Orthorhombic HoTiFe11 from first principles

The starting structure is Materials Project mp-1224104.

VASP relaxed the atoms and the lattice in PBE, with PBE PAW potentials (Ti_pv, Fe_pv, Ho_3), a 520 eV cutoff, Gaussian smearing of 0.1 eV and 6×6×6 k-points along the computed cell's own vectors. The spins are collinear and spin–orbit coupling is left out, so no moment has an orbital part. An atom's moment is the part within a sphere round it, so the atoms' moments needn't add up to the cell's. In a test, such moments on V to Ni lay typically 0.2 to 0.4 μB from measured ordered moments. In a test, a search of spin orders like the one below ended with antiparallel spins for three in four known antiferromagnets, and with parallel ones for seven in eight ferromagnets.

Computing times, on virtual CPUs of a shared Intel Xeon server
Method | k-points | Work | Runs | Total CPU time
PBE (VASP) | 6×6×6 | 1 cell of 13 atoms, relaxed | 6 | 47 h
A total includes any relaxation, mostly from another method's geometry, and further runs for band edges, spin states, other properties or references, whose cells and meshes can differ.

The 4f electrons of Ho are frozen in the core, as in Ho³⁺, so no computed moment includes theirs. By Hund's rules the free ion has 10 μB, from spin and orbit together, and a crystal's field can lower that. The PBE formation energy is against the pure elements, each relaxed by the same method, and has no fitted corrections. In a test on known compounds, such values lay typically 0.05 eV per atom from measured enthalpies, and over 0.18 in one case of ten. It doesn't show whether the crystal is stable against other compounds.

The crystal is orthorhombic, Imm2 (No. 44), with a = 4.712 Å, b = 8.402 Å, c = 8.496 Å. These and the sites are of the conventional cell, and the computed one has 13 atoms.

Element | Site | Position | Spin moment in PBE, without the 4f electrons of Ho (μB)
Ti | 2a | 0, 0, 0.3700 | −0.82
Fe | 8e | 0.2507, 0.2507, 0.2486 | 1.79
Fe | 2b | 0, 1/2, 0.2673 | 2.20
Fe | 2b | 1/2, 0, 0.2279 | 2.00
Fe | 4d | 0, 0.2856, 0.5003 | 2.27
Fe | 2a | 0, 0, 0.6463 | 2.16
Fe | 4d | 0, 0.3554, 0.9996 | 2.48
Ho | 2a | 0, 0, 0.9941 | −0.45

Net spin moment of the 13-atom cell, without the 4f electrons of Ho: PBE gives 21.17 μB
Formation energy: PBE gives −0.084 eV/atom
Volume: PBE gives 12.94 Å³ per atom

In PBE the state given has antiparallel spins that don't cancel, and no gap or one of under 0.1 eV. Its spins started with sizes of 3 μB on Fe. The crystal was first relaxed from a start with parallel spins, and two other patterns of signs were then tried at that geometry. The first state is the one given. The nearest other had antiparallel spins that cancel, and lay 123 meV per atom of Fe above it. An order that wasn't tried may lie lower. The relaxation kept the symmetry of the atoms and their starting spins. Any distortions of under 0.02 Å were then averaged out.